Tetragonal Sr4InAu3N4 from first principles

Sr4InAu3N4 was derived from SrInN (P4/nmm) by replacing 75% of the In by Au in an ordered pattern.

How was it computed?
The geometry is from r2SCAN (VASP, 520 eV cutoff) under symmetry constraints. Single-point runs followed with the hybrid HSE06 (VASP). Values from PBEsol (VASP) and the machine-learned potential SevenNet-0 follow a separate relaxation.

Computing times, on virtual CPUs of a shared Intel Xeon server
Method | k-points | One run
r2SCAN (VASP) | 6×6×6 | 3.2 min on 4 CPUs
PBEsol (VASP) | 6×6×6 | 3.8 min on 2 CPUs
rMS-RPBEl (VASP) | 6×6×6 | 7.1 min on 2 CPUs
HSE06 (VASP) | 6×6×6 | 57 min on 16 CPUs
SevenNet-0 | n/a | under 1 s on 1 CPU
One run is the wall time to compute the 12-atom cell from scratch, at fixed geometry with those k-points, plus any analysis of its bands, orbitals and charges, which differs between methods. HSE06 (VASP) takes its exact exchange from every second k-point along each axis.

A machine-learned potential finds that this structure, once disturbed, distorts and gains at least 21 meV per atom. HSE06 tends to make a metal's bands too wide and its moments too large, so a GGA is often nearer to measurement. The density of states is a broadened average over interpolated bands, and can be 20% or more from the value at the Fermi level itself.

Where are the atoms?
The crystal is tetragonal, I4mm (No. 107), with a = 5.319 Å, c = 16.278 Å. Its sites are N 2a (0, 0, 0.1706), 2a (0, 0, 0.6638), 4b (0, 1/2, 0.3311); Sr 2a (0, 0, 0.8292), 2a (0, 0, 0.3277), 4b (0, 1/2, 0.1740); Au 2a (0, 0, 0.0441), 4b (0, 1/2, 0.4589); In 2a (0, 0, 0.5366).

What does the calculation predict?
Property | r2SCAN | HSE06 | PBEsol | SevenNet-0
Formation energy (eV/atom) | −0.377 | n/a | −0.320 | −0.323
Volume per atom (Å³) | 19.19 | n/a | 18.52 | 19.69
Density of states within 0.4 eV of E_F (states/eV per atom) | 0.68 | 0.37 | 0.76 | n/a

It has no band gap in r2SCAN. It has none in HSE06 either.

What is known of its stability?
At 0 K, SevenNet-0 finds it unstable, with imaginary vibration at the zone centre (down to 48i cm⁻¹).